Relaxed structures: Hf2Si

Films of Hf2Si were cut with (100) or (101) faces. Each has the bulk's composition, and bare surfaces. The in-plane lattice was held at the bulk's, and all atoms relaxed.

The (100) surface of Hf2Si (I4/mcm), 9.7 Å film, relaxed in LDA (VASP):
18
Lattice="5.1106 0 0 0 6.4567 0 0 0 21.4759" pbc="T T F"
Hf 0 1.064 6.665
Hf 2.555 5.393 6.665
Si 1.278 3.228 7.503
Si 3.833 3.228 7.503
Hf 2.555 1.019 8.527
Hf 0 5.437 8.527
Hf 0 2.216 9.715
Hf 2.555 4.241 9.715
Si 1.278 0 10.738
Si 3.833 0 10.738
Hf 2.555 2.216 11.761
Hf 0 4.241 11.761
Hf 0 1.019 12.949
Hf 2.555 5.437 12.949
Si 1.278 3.228 13.973
Si 3.833 3.228 13.973
Hf 2.555 1.064 14.811
Hf 0 5.393 14.811
